Crystal record: Al4PAsSb2 (R3m)

The starting structure is that of AlAs (F-43m), with 1/2 of the As replaced by Sb and 1/4 of the As replaced by P in one ordered arrangement.

VASP relaxed the cell in PBE, with PBE PAW potentials (Al, P, As, Sb), a 370 eV cutoff, Gaussian smearing of 0.02 eV. That geometry also served for the hybrid HSE06 (VASP). A copy was also relaxed with the machine-learned potential MACE-MPA-0.

Computing times, on virtual CPUs of a shared server
Method | k-points | One run
PBE (VASP) | 6×6×6 | 2.1 min on 1 CPU
HSE06 (VASP) | 4×4×4 | 14 min on 4 CPUs
MACE-MPA-0 | n/a | under 1 s on 1 CPU
One run is the wall time to compute the 8-atom cell from scratch, at fixed geometry with those k-points, plus any analysis of its bands, orbitals and charges, which differs between methods.

Spin-orbit coupling is left out of the properties listed below, though the crystal holds Sb. The formation energy's elemental references include orthorhombic P.

Trigonal, R3m (No. 160, hexagonal axes), with a = 4.190 Å, c = 41.134 Å
Al 3a (0, 0, 0.0060), 3a (0, 0, 0.2496), 3a (0, 0, 0.4931), 3a (0, 0, 0.7518)
P 3a (0, 0, 0.8099)
As 3a (0, 0, 0.0664)
Sb 3a (0, 0, 0.3147), 3a (0, 0, 0.5584)

At 0 K, PBE finds no imaginary vibration at the zone centre.

Band gap (eV): PBE gives 0.40, HSE06 gives 1.11
Formation energy (eV/atom): PBE gives −0.295, MACE-MPA-0 gives −0.303
Volume per atom (Å³): PBE gives 26.05, MACE-MPA-0 gives 25.52
Bulk modulus (GPa): PBE gives 59, MACE-MPA-0 gives 66

In PBE the gap is direct; the valence edge is mainly Sb p; the conduction edge is mainly Al s and P s.